Relaxed structures: Sr2AgZn

Films of Sr2AgZn with (010) faces were cut to different thicknesses. Each has the bulk's composition, and bare surfaces. Indices refer to the conventional cell of the ordered crystal (Amm2). The in-plane lattice was held at the bulk's, and all atoms relaxed.

Sr2AgZn (Amm2), relaxed in PBEsol (VASP):
{"group": "Amm2", "cell": {"a": 4.509, "b": 4.544, "c": 11.825}, "sites": [["Ag", "2a", 0, 0, 0.2958], ["Sr", "2a", 0, 0, 0.9996], ["Sr", "2b", 0.5, 0, 0.7148], ["Zn", "2b", 0.5, 0, 0.4195]]}

The (010) surface of Sr2AgZn (Amm2), 4.5 Å film, relaxed in r2SCAN (VASP):
8
Lattice="11.969 0 0 0 4.5793 0 0 0 15.2718" pbc="T T F"
Sr 2.3 2.29 6.164
Sr 6.313 0 6.289
Zn 10.884 2.29 7.098
Ag 9.584 0 7.223
Ag 3.6 0 8.048
Zn 4.9 2.29 8.174
Sr 0.328 0 8.982
Sr 8.284 2.29 9.108

The (010) surface of Sr2AgZn (Amm2), 4.5 Å film, relaxed in PBEsol (VASP):
8
Lattice="11.8251 0 0 0 4.5089 0 0 0 15.2718" pbc="T T F"
Sr 2.297 2.254 6.206
Sr 6.22 0 6.345
Zn 10.768 2.254 7.027
Ag 9.447 0 7.184
Ag 3.534 0 8.087
Zn 4.856 2.254 8.245
Sr 0.307 0 8.927
Sr 8.209 2.254 9.066

The (010) surface of Sr2AgZn (Amm2), 6.8 Å film, relaxed in r2SCAN (VASP):
12
Lattice="11.969 0 0 0 4.5793 0 0 0 17.5437" pbc="T T F"
Sr 6.091 0 6.528
Ag 9.57 0 6.577
Sr 2.492 2.29 6.574
Zn 10.928 2.29 6.558
Ag 3.539 0 8.772
Sr 11.908 0 8.772
Zn 5.076 2.29 8.772
Sr 8.557 2.29 8.772
Sr 6.091 0 11.015
Ag 9.57 0 10.966
Sr 2.492 2.29 10.969
Zn 10.928 2.29 10.986

The (010) surface of Sr2AgZn (Amm2), 6.8 Å film, relaxed in PBEsol (VASP):
12
Lattice="11.8251 0 0 0 4.5089 0 0 0 17.5437" pbc="T T F"
Sr 6.018 0 6.585
Ag 9.434 0 6.616
Sr 2.469 2.254 6.619
Zn 10.81 2.254 6.585
Ag 3.5 0 8.772
Sr 11.773 0 8.772
Zn 5.004 2.254 8.772
Sr 8.455 2.254 8.772
Ag 9.434 0 10.927
Sr 2.469 2.254 10.924
Sr 6.018 0 10.959
Zn 10.81 2.254 10.959

The (010) surface of Sr2AgZn (Amm2), 9.1 Å film, relaxed in r2SCAN (VASP):
16
Lattice="11.969 0 0 0 4.5793 0 0 0 19.8155" pbc="T T F"
Sr 6.2 0 6.444
Sr 2.42 2.29 6.479
Ag 9.567 0 6.7
Zn 10.89 2.29 6.653
Ag 3.559 0 8.529
Zn 5.048 2.29 8.561
Sr 11.903 0 8.874
Sr 8.574 2.29 8.928
Sr 5.919 0 10.941
Sr 2.59 2.29 10.887
Ag 9.544 0 11.287
Zn 11.032 2.29 11.254
Ag 3.582 0 13.116
Zn 4.905 2.29 13.163
Sr 8.405 2.29 13.337
Sr 0.216 0 13.372

The (010) surface of Sr2AgZn (Amm2), 9.1 Å film, relaxed in PBEsol (VASP):
16
Lattice="11.8251 0 0 0 4.5089 0 0 0 19.8155" pbc="T T F"
Sr 6.106 0 6.523
Sr 2.4 2.254 6.539
Ag 9.434 0 6.75
Zn 10.784 2.254 6.688
Ag 3.507 0 8.568
Zn 4.984 2.254 8.61
Sr 11.775 0 8.88
Sr 8.473 2.254 8.926
Sr 5.862 0 10.935
Sr 2.561 2.254 10.889
Ag 9.419 0 11.248
Zn 10.897 2.254 11.206
Ag 3.521 0 13.066
Zn 4.872 2.254 13.127
Sr 0.194 0 13.293
Sr 8.312 2.254 13.276
